Relaxed structures: LiNbO3

In LiNbO3, one Nb atom in 8 was replaced by Zr or W. All runs used one cell of 40 atoms, in which the atoms and the lattice relaxed.

Zr substituting for Nb in LiNbO3 (R3c), 1 in 8, spin-polarized, relaxed in PBE (VASP):
{"group": "R3", "cell": {"a": 10.408, "c": 14.082}, "sites": [["Li", "3a", 0, 0, 0.289], ["Li", "3a", 0, 0, 0.7824], ["Li", "9b", 0.0014, 0.4995, 0.2837], ["Li", "9b", 0.166, 0.8314, 0.1176], ["Nb", "3a", 0, 0, 0.5046], ["Nb", "9b", 0, 0.4999, 0.0047], ["Nb", "9b", 0.1677, 0.8264, 0.8355], ["O", "9b", 0.0022, 0.8143, 0.7341], ["O", "9b", 0.0036, 0.3149, 0.7331], ["O", "9b", 0.0047, 0.1892, 0.2346], ["O", "9b", 0.0047, 0.6903, 0.2356], ["O", "9b", 0.0183, 0.1659, 0.8955], ["O", "9b", 0.0203, 0.8581, 0.4013], ["O", "9b", 0.1711, 0.0249, 0.5674], ["O", "9b", 0.1788, 0.6936, 0.7353], ["Zr", "3a", 0, 0, 0.9948]]}

W substituting for Nb in LiNbO3 (R3c), 1 in 8, spin-polarized, relaxed in PBE (VASP):
{"group": "R3", "cell": {"a": 10.375, "c": 13.928}, "sites": [["Li", "3a", 0, 0, 0.2834], ["Li", "3a", 0, 0, 0.7756], ["Li", "9b", 0.0017, 0.4991, 0.2824], ["Li", "9b", 0.1631, 0.3336, 0.1179], ["Nb", "3a", 0, 0, 0.5038], ["Nb", "9b", 0.0029, 0.5031, 0.002], ["Nb", "9b", 0.166, 0.8286, 0.8324], ["O", "9b", 0.0019, 0.3094, 0.7362], ["O", "9b", 0.0048, 0.1932, 0.2347], ["O", "9b", 0.0054, 0.8145, 0.734], ["O", "9b", 0.0057, 0.6892, 0.2335], ["O", "9b", 0.0165, 0.8555, 0.3999], ["O", "9b", 0.0255, 0.1633, 0.9065], ["O", "9b", 0.1659, 0.1405, 0.0695], ["O", "9b", 0.1703, 0.0224, 0.5672], ["W", "3a", 0, 0, 0.9939]]}
